Trigonal Fe8Si7Ge from first principles

Fe8Si7Ge was built from FeSi (P213) by replacing 12.5% of the Si by Ge in an ordered pattern.

How was it computed?
We optimised the atoms and lattice with plane-wave r2SCAN, keeping the symmetry. We then ran the hybrid HSE06 on the result. For comparison we relaxed it with PBEsol.

Computing times, on virtual CPUs of a shared Intel Xeon server
Method | k-points | One run
r2SCAN | 7×7×7 | 6.1 min on 1 CPU
PBEsol | 7×7×7 | 3.1 min on 1 CPU
HSE06 | 7×7×7 | 2.1 min on 12 CPUs
PBEsol+DMFT (w2dynamics) | 8×8×8 | not given
One run is the wall time to compute the 16-atom cell from scratch, at fixed geometry with those k-points, plus any analysis of its bands, orbitals and charges, which differs between methods. DMFT's k-points and times are for primitive cells, which can have fewer atoms, and one run covers its bands and all the iterations of its loop.

The properties listed below are for a state with no moment on Fe.

What does the calculation predict?
Band gap (eV): r2SCAN gives 0.31, HSE06 gives 1.40, PBEsol gives 0.12
Formation energy (eV/atom): r2SCAN gives −0.202, PBEsol gives −0.576
Volume per atom (Å³): r2SCAN gives 10.85, PBEsol gives 10.84
Bulk modulus (GPa): PBEsol gives 233

In r2SCAN the gap is nearly direct in this ordered cell; the valence edge is mainly Fe d; the conduction edge is mainly Fe d. Dynamical mean-field theory (PBEsol+DMFT in w2dynamics; U = 6.6 eV and J = 0.82 eV on Fe d) describes the paramagnet at 600 K. Such results depend on U and J. The paramagnet is a semimetal, or has a gap too narrow to survive at this temperature. It has no large unscreened d moment.

What is known of its stability?
At 0 K, PBEsol finds no imaginary vibration at the zone centre. Its r2SCAN energy of mixing from FeSi and FeGe in the P213 structure is +23 meV/atom.

Where are the atoms?
The crystal is trigonal (R3). Its primitive cell in extended XYZ format, in Å:
16
Lattice="4.4337 0.0134 4.4337 0.0134 4.4337 4.4337 0 -4.4203 4.4203" pbc="T T T"
Ge 1.815 -2.606 6.235
Si 1.821 1.821 6.241
Si 0.404 2.634 4.042
Si 0.394 -1.803 4.013
Si 4.055 0.418 11.488
Si 4.027 0.408 7.051
Si 2.634 -0.378 4.825
Si 2.631 -0.394 9.248
Fe 0.491 -3.93 4.911
Fe 0.513 0.513 4.933
Fe 1.723 -0.47 7.156
Fe 1.711 -0.514 2.726
Fe 2.735 -2.698 8.371
Fe 2.74 1.724 8.34
Fe 3.951 -1.685 6.143
Fe 3.92 -1.68 10.565